Relaxed structures: AlIn3O6

In AlIn3O6, every In atom was replaced by Sc, Ga or Y. Each began in the structure of AlIn3O6, and the atoms and the lattice relaxed within its symmetry.

AlIn3O6 (R-3), relaxed in r2SCAN (VASP):
{"group": "R-3", "cell": {"a": 5.304, "c": 28.841}, "sites": [["Al", "6c", 0, 0, 0.1741], ["In", "6c", 0, 0, 0.0744], ["In", "6c", 0, 0, 0.3226], ["In", "6c", 0, 0, 0.434], ["O", "18f", 0.0018, 0.2958, 0.3773], ["O", "18f", 0.0171, 0.3807, 0.536]]}

AlIn3O6 (R-3), relaxed in LDA (VASP):
{"group": "R-3", "cell": {"a": 5.266, "c": 28.51}, "sites": [["Al", "6c", 0, 0, 0.3259], ["In", "6c", 0, 0, 0.0658], ["In", "6c", 0, 0, 0.1777], ["In", "6c", 0, 0, 0.4259], ["O", "18f", 0.002, 0.7075, 0.8773], ["O", "18f", 0.0183, 0.6373, 0.0361]]}

Sc3AlO6 (R-3), relaxed in LDA (VASP):
{"group": "R-3", "cell": {"a": 5.139, "c": 27.656}, "sites": [["Al", "6c", 0, 0, 0.1745], ["O", "18f", 0.0004, 0.2972, 0.3765], ["O", "18f", 0.0194, 0.3765, 0.5379], ["Sc", "6c", 0, 0, 0.0738], ["Sc", "6c", 0, 0, 0.3222], ["Sc", "6c", 0, 0, 0.432]]}

AlGa3O6 (R-3), relaxed in r2SCAN (VASP):
{"group": "R-3", "cell": {"a": 4.936, "c": 26.746}, "sites": [["Al", "6c", 0, 0, 0.3252], ["Ga", "6c", 0, 0, 0.0703], ["Ga", "6c", 0, 0, 0.1773], ["Ga", "6c", 0, 0, 0.4271], ["O", "18f", 0.0001, 0.6973, 0.8756], ["O", "18f", 0.0105, 0.7002, 0.3729]]}

AlGa3O6 (R-3), relaxed in LDA (VASP):
{"group": "R-3", "cell": {"a": 4.904, "c": 26.487}, "sites": [["Al", "6c", 0, 0, 0.1749], ["Ga", "6c", 0, 0, 0.0726], ["Ga", "6c", 0, 0, 0.3224], ["Ga", "6c", 0, 0, 0.4297], ["O", "18f", 0.0001, 0.3021, 0.3756], ["O", "18f", 0.0097, 0.3093, 0.8731]]}

Y3AlO6 (R-3), relaxed in r2SCAN (VASP):
{"group": "R-3", "cell": {"a": 5.505, "c": 29.67}, "sites": [["Al", "6c", 0, 0, 0.3251], ["O", "18f", 0.0009, 0.2908, 0.1225], ["O", "18f", 0.0107, 0.624, 0.0358], ["Y", "6c", 0, 0, 0.0646], ["Y", "6c", 0, 0, 0.179], ["Y", "6c", 0, 0, 0.4252]]}

Y3AlO6 (R-3), relaxed in LDA (VASP):
{"group": "R-3", "cell": {"a": 5.453, "c": 29.149}, "sites": [["Al", "6c", 0, 0, 0.1746], ["O", "18f", 0.0006, 0.7119, 0.6225], ["O", "18f", 0.0129, 0.3878, 0.536], ["Y", "6c", 0, 0, 0.0743], ["Y", "6c", 0, 0, 0.3206], ["Y", "6c", 0, 0, 0.4355]]}

Sc3AlO6 (R-3), held on the lattice of AlIn3O6, relaxed in r2SCAN (VASP):
{"group": "R-3", "cell": {"a": 5.304, "c": 28.842}, "sites": [["Al", "6c", 0, 0, 0.3257], ["O", "18f", 0.0003, 0.2992, 0.1235], ["O", "18f", 0.0193, 0.6432, 0.0375], ["Sc", "6c", 0, 0, 0.0683], ["Sc", "6c", 0, 0, 0.1773], ["Sc", "6c", 0, 0, 0.4256]]}

Sc3AlO6 (R-3), held on the lattice of AlIn3O6, relaxed in LDA (VASP):
{"group": "R-3", "cell": {"a": 5.266, "c": 28.51}, "sites": [["Al", "6c", 0, 0, 0.3257], ["O", "18f", 0.0002, 0.2982, 0.1236], ["O", "18f", 0.0211, 0.6453, 0.0379], ["Sc", "6c", 0, 0, 0.0686], ["Sc", "6c", 0, 0, 0.1774], ["Sc", "6c", 0, 0, 0.4259]]}
